Relaxed structures: In3GaTeSe3

One point defect at a time was put into In3GaTeSe3: Se vacancy (site 1 of 3); Se vacancy (site 3 of 3). The perfect cell has 32 atoms. Its lattice was held, and the atoms relaxed.

In3GaTeSe3 (P3m1), relaxed in PBE+D3(BJ) (VASP):
{"group": "P3m1", "cell": {"a": 4.047, "c": 16.619}, "sites": [["Ga", "1b", "1/3", "2/3", 0.912], ["In", "1a", 0, 0, 0.4255], ["In", "1a", 0, 0, 0.5929], ["In", "1b", "1/3", "2/3", 0.0703], ["Se", "1b", "1/3", "2/3", 0.67], ["Se", "1c", "2/3", "1/3", 0.1475], ["Se", "1c", "2/3", "1/3", 0.8492], ["Te", "1b", "1/3", "2/3", 0.3326]]}

A neutral Se vacancy (site 1 of 3) in In3GaTeSe3 (P3m1), 32-atom cell, relaxed in PBE+D3(BJ) (VASP):
{"group": "P3m1", "cell": {"a": 8.094, "c": 16.619}, "sites": [["Ga", "1b", "1/3", "2/3", 0.0823], ["Ga", "3d", 0.3259, 0.1629, 0.0849], ["In", "1b", "1/3", "2/3", 0.9244], ["In", "1c", "2/3", "1/3", 0.4133], ["In", "1c", "2/3", "1/3", 0.5824], ["In", "3d", 0.1667, 0.3334, 0.5763], ["In", "3d", 0.1668, 0.3335, 0.4088], ["In", "3d", 0.2969, 0.1484, 0.9238], ["Se", "1a", 0, 0, 0.1547], ["Se", "1b", "1/3", "2/3", 0.3312], ["Se", "3d", 0, 0.5, 0.1454], ["Se", "3d", 0.3364, 0.1682, 0.333], ["Se", "3d", 0.5025, 0.0049, 0.8525], ["Te", "1b", "1/3", "2/3", 0.669], ["Te", "3d", 0.3274, 0.1637, 0.6719]]}

A neutral Se vacancy (site 3 of 3) in In3GaTeSe3 (P3m1), 32-atom cell, relaxed in PBE+D3(BJ) (VASP):
{"group": "P3m1", "cell": {"a": 8.094, "c": 16.619}, "sites": [["Ga", "1a", 0, 0, 0.0886], ["Ga", "3d", 0.0008, 0.5004, 0.0908], ["In", "1a", 0, 0, 0.9301], ["In", "1b", "1/3", "2/3", 0.4027], ["In", "1b", "1/3", "2/3", 0.5695], ["In", "3d", 0.0014, 0.5007, 0.9321], ["In", "3d", 0.2933, 0.1467, 0.4018], ["In", "3d", 0.3195, 0.1597, 0.5724], ["Se", "1c", "2/3", "1/3", 0.1526], ["Se", "1c", "2/3", "1/3", 0.8556], ["Se", "3d", 0.1652, 0.3304, 0.1543], ["Se", "3d", 0.1673, 0.3346, 0.8538], ["Se", "3d", 0.5027, 0.0054, 0.3317], ["Te", "1a", 0, 0, 0.6757], ["Te", "3d", 0.5007, 0.0015, 0.6616]]}
